Relaxed structures: C6H6BrNO

In C6H6BrNO, every Br atom was replaced by F, Cl or I. Each began in the structure of C6H6BrNO, and the atoms and the lattice relaxed within its symmetry.

C6H6BrNO (P21), relaxed in rVV10 (doubtful):
{"group": "P2_1", "cell": {"a": 3.889, "b": 8.882, "c": 9.072, "beta": 91.17}, "sites": [["Br", "2a", 0.3535, 0.7409, 0.6073], ["C", "2a", 0.0142, 0.6227, 0.3465], ["C", "2a", 0.0573, 0.2652, 0.8786], ["C", "2a", 0.1085, 0.1327, 0.7986], ["C", "2a", 0.1777, 0.2815, 0.0376], ["C", "2a", 0.1803, 0.7477, 0.4074], ["C", "2a", 0.2227, 0.8765, 0.322], ["H", "2a", 0.0192, 0.0199, 0.5903], ["H", "2a", 0.0511, 0.7931, 0.8934], ["H", "2a", 0.2455, 0.0388, 0.8497], ["H", "2a", 0.2501, 0.0703, 0.1105], ["H", "2a", 0.3269, 0.3866, 0.0478], ["H", "2a", 0.3553, 0.9754, 0.366], ["N", "2a", 0.1071, 0.885, 0.1814], ["O", "2a", 0.3917, 0.1614, 0.0892]]}

C6H6BrNO (P21), relaxed in r2SCAN+D3(BJ):
{"group": "P2_1", "cell": {"a": 3.91, "b": 8.9, "c": 9.031, "beta": 90.83}, "sites": [["Br", "2a", 0.3609, 0.748, 0.6003], ["C", "2a", 0.02, 0.6264, 0.3463], ["C", "2a", 0.0564, 0.2634, 0.8802], ["C", "2a", 0.1051, 0.1334, 0.7977], ["C", "2a", 0.1814, 0.2771, 0.038], ["C", "2a", 0.1864, 0.7514, 0.4033], ["C", "2a", 0.2264, 0.8775, 0.3152], ["H", "2a", 0.0118, 0.0261, 0.5878], ["H", "2a", 0.0427, 0.7896, 0.8915], ["H", "2a", 0.2423, 0.0396, 0.8461], ["H", "2a", 0.2495, 0.0676, 0.1052], ["H", "2a", 0.3308, 0.3808, 0.0474], ["H", "2a", 0.359, 0.9764, 0.3562], ["N", "2a", 0.1076, 0.883, 0.1761], ["O", "2a", 0.3897, 0.1573, 0.0858]]}

C6H6BrNO (P21), relaxed in HSE06+D3(BJ):
{"group": "P2_1", "cell": {"a": 4.008, "b": 8.817, "c": 9.131, "beta": 92.13}, "sites": [["Br", "2a", 0.3654, 0.7506, 0.5986], ["C", "2a", 0.02, 0.6282, 0.3481], ["C", "2a", 0.0458, 0.2633, 0.8781], ["C", "2a", 0.1024, 0.1347, 0.7951], ["C", "2a", 0.1646, 0.2751, 0.0357], ["C", "2a", 0.1925, 0.7523, 0.404], ["C", "2a", 0.2382, 0.8771, 0.3152], ["H", "2a", 0.0183, 0.0286, 0.5856], ["H", "2a", 0.0567, 0.7799, 0.8975], ["H", "2a", 0.2434, 0.0414, 0.8426], ["H", "2a", 0.2552, 0.0665, 0.1038], ["H", "2a", 0.2961, 0.3831, 0.0495], ["H", "2a", 0.3741, 0.9757, 0.3556], ["N", "2a", 0.1216, 0.8821, 0.1773], ["O", "2a", 0.3805, 0.159, 0.0821]]}

C6H6FNO (P21), relaxed in rVV10:
{"group": "P2_1", "cell": {"a": 3.956, "b": 7.582, "c": 10.295, "beta": 98.9}, "sites": [["C", "2a", 0.0067, 0.6077, 0.3465], ["C", "2a", 0.0427, 0.2654, 0.8596], ["C", "2a", 0.1188, 0.1175, 0.7877], ["C", "2a", 0.1642, 0.2856, 0.0057], ["C", "2a", 0.2008, 0.7487, 0.4021], ["C", "2a", 0.27, 0.8928, 0.3271], ["F", "2a", 0.3299, 0.7474, 0.5344], ["H", "2a", 0.0453, 0.9946, 0.5946], ["H", "2a", 0.061, 0.7728, 0.9439], ["H", "2a", 0.2672, 0.4202, 0.0221], ["H", "2a", 0.2755, 0.012, 0.8369], ["H", "2a", 0.3138, 0.0691, 0.1065], ["H", "2a", 0.4248, 0.003, 0.3706], ["N", "2a", 0.1493, 0.8997, 0.1979], ["O", "2a", 0.4214, 0.1611, 0.0565]]}

C6H6FNO (P21), relaxed in r2SCAN+D3(BJ):
{"group": "P2_1", "cell": {"a": 3.966, "b": 7.638, "c": 10.223, "beta": 97.4}, "sites": [["C", "2a", 0.017, 0.6121, 0.3472], ["C", "2a", 0.0409, 0.2645, 0.8598], ["C", "2a", 0.1126, 0.1196, 0.7853], ["C", "2a", 0.1655, 0.2814, 0.0047], ["C", "2a", 0.2102, 0.7521, 0.3987], ["C", "2a", 0.2726, 0.8933, 0.3209], ["F", "2a", 0.3438, 0.7523, 0.5275], ["H", "2a", 0.0305, 0.0016, 0.5915], ["H", "2a", 0.0568, 0.7709, 0.9423], ["H", "2a", 0.2692, 0.0152, 0.8315], ["H", "2a", 0.2715, 0.4131, 0.0209], ["H", "2a", 0.305, 0.0646, 0.0993], ["H", "2a", 0.4262, 0.0028, 0.3609], ["N", "2a", 0.1481, 0.8979, 0.1935], ["O", "2a", 0.413, 0.1561, 0.0503]]}

C6H6FNO (P21), relaxed in HSE06+D3(BJ):
{"group": "P2_1", "cell": {"a": 4.038, "b": 7.625, "c": 10.351, "beta": 98.64}, "sites": [["C", "2a", 0.0183, 0.613, 0.3443], ["C", "2a", 0.0367, 0.2644, 0.8604], ["C", "2a", 0.1083, 0.1201, 0.7874], ["C", "2a", 0.1599, 0.2801, 0.0044], ["C", "2a", 0.2091, 0.7526, 0.3968], ["C", "2a", 0.2714, 0.8928, 0.3199], ["F", "2a", 0.3376, 0.7536, 0.5243], ["H", "2a", 0.0301, 0.0025, 0.5957], ["H", "2a", 0.0588, 0.7682, 0.9451], ["H", "2a", 0.2614, 0.4126, 0.0217], ["H", "2a", 0.2628, 0.0156, 0.8341], ["H", "2a", 0.3041, 0.0657, 0.0998], ["H", "2a", 0.4226, 0.0027, 0.3606], ["N", "2a", 0.15, 0.8971, 0.1935], ["O", "2a", 0.4051, 0.1566, 0.0506]]}

C6H6ClNO (P21), relaxed in rVV10:
{"group": "P2_1", "cell": {"a": 3.823, "b": 8.768, "c": 8.999, "beta": 92.12}, "sites": [["C", "2a", 0.0359, 0.6232, 0.3578], ["C", "2a", 0.0482, 0.2638, 0.8712], ["C", "2a", 0.093, 0.1303, 0.7888], ["C", "2a", 0.1795, 0.2782, 0.0316], ["C", "2a", 0.2019, 0.7518, 0.4181], ["C", "2a", 0.2407, 0.8809, 0.3298], ["Cl", "2a", 0.3619, 0.7508, 0.603], ["H", "2a", 0.008, 0.52, 0.4235], ["H", "2a", 0.0498, 0.787, 0.8981], ["H", "2a", 0.2304, 0.0338, 0.8394], ["H", "2a", 0.2605, 0.0664, 0.1084], ["H", "2a", 0.3281, 0.3856, 0.0426], ["H", "2a", 0.3756, 0.9823, 0.3727], ["N", "2a", 0.1184, 0.8866, 0.188], ["O", "2a", 0.4028, 0.1567, 0.0801]]}

C6H6ClNO (P21), relaxed in r2SCAN+D3(BJ):
{"group": "P2_1", "cell": {"a": 3.83, "b": 8.803, "c": 8.966, "beta": 92.31}, "sites": [["C", "2a", 0.0434, 0.6294, 0.3605], ["C", "2a", 0.0466, 0.2612, 0.8716], ["C", "2a", 0.0885, 0.1316, 0.7854], ["C", "2a", 0.1843, 0.271, 0.031], ["C", "2a", 0.211, 0.7584, 0.4158], ["C", "2a", 0.247, 0.8832, 0.3234], ["Cl", "2a", 0.3763, 0.7628, 0.5985], ["H", "2a", 0.0169, 0.53, 0.4299], ["H", "2a", 0.0401, 0.7799, 0.8974], ["H", "2a", 0.2267, 0.0347, 0.8325], ["H", "2a", 0.2614, 0.0606, 0.1013], ["H", "2a", 0.334, 0.3766, 0.0429], ["H", "2a", 0.3826, 0.9847, 0.3623], ["N", "2a", 0.1203, 0.884, 0.1828], ["O", "2a", 0.4028, 0.1494, 0.0745]]}

C6H6ClNO (P21), relaxed in HSE06+D3(BJ):
{"group": "P2_1", "cell": {"a": 3.966, "b": 8.7, "c": 9.091, "beta": 93.3}, "sites": [["C", "2a", 0.0355, 0.2611, 0.8685], ["C", "2a", 0.0417, 0.6311, 0.3627], ["C", "2a", 0.0865, 0.1329, 0.7817], ["C", "2a", 0.1648, 0.269, 0.027], ["C", "2a", 0.2151, 0.7592, 0.4161], ["C", "2a", 0.257, 0.8829, 0.3233], ["Cl", "2a", 0.3783, 0.7649, 0.5959], ["H", "2a", 0.0079, 0.5324, 0.4324], ["H", "2a", 0.0548, 0.7693, 0.9053], ["H", "2a", 0.2281, 0.0365, 0.8275], ["H", "2a", 0.2667, 0.06, 0.0993], ["H", "2a", 0.2937, 0.3794, 0.0434], ["H", "2a", 0.3946, 0.9842, 0.3614], ["N", "2a", 0.1339, 0.8833, 0.1845], ["O", "2a", 0.3897, 0.1514, 0.0685]]}

C6H6INO (P21), relaxed in r2SCAN+D3(BJ):
{"group": "P2_1", "cell": {"a": 4.129, "b": 9.017, "c": 9.188, "beta": 90.06}, "sites": [["C", "2a", 0.008, 0.8724, 0.6709], ["C", "2a", 0.0586, 0.2358, 0.1073], ["C", "2a", 0.1147, 0.363, 0.1891], ["C", "2a", 0.1789, 0.2199, 0.9537], ["C", "2a", 0.1814, 0.7528, 0.6167], ["C", "2a", 0.2268, 0.6294, 0.7045], ["H", "2a", 0.032, 0.4708, 0.3941], ["H", "2a", 0.0324, 0.7049, 0.1172], ["H", "2a", 0.2452, 0.429, 0.8963], ["H", "2a", 0.2556, 0.4528, 0.1437], ["H", "2a", 0.323, 0.1183, 0.9469], ["H", "2a", 0.362, 0.5343, 0.6658], ["I", "2a", 0.3724, 0.7602, 0.4055], ["N", "2a", 0.1098, 0.6208, 0.8396], ["O", "2a", 0.375, 0.3379, 0.9057]]}

C6H6INO (P21), relaxed in HSE06+D3(BJ):
{"group": "P2_1", "cell": {"a": 4.155, "b": 8.956, "c": 9.229, "beta": 90.74}, "sites": [["C", "2a", 0.007, 0.6274, 0.3305], ["C", "2a", 0.0559, 0.2646, 0.8903], ["C", "2a", 0.1134, 0.1371, 0.8094], ["C", "2a", 0.171, 0.2795, 0.0445], ["C", "2a", 0.179, 0.7472, 0.386], ["C", "2a", 0.2236, 0.8713, 0.299], ["H", "2a", 0.0331, 0.028, 0.6056], ["H", "2a", 0.0416, 0.7917, 0.8874], ["H", "2a", 0.2437, 0.0708, 0.1046], ["H", "2a", 0.2534, 0.0469, 0.8558], ["H", "2a", 0.3082, 0.3833, 0.0539], ["H", "2a", 0.357, 0.967, 0.339], ["I", "2a", 0.369, 0.7399, 0.5958], ["N", "2a", 0.1095, 0.8799, 0.1642], ["O", "2a", 0.3686, 0.1629, 0.093]]}
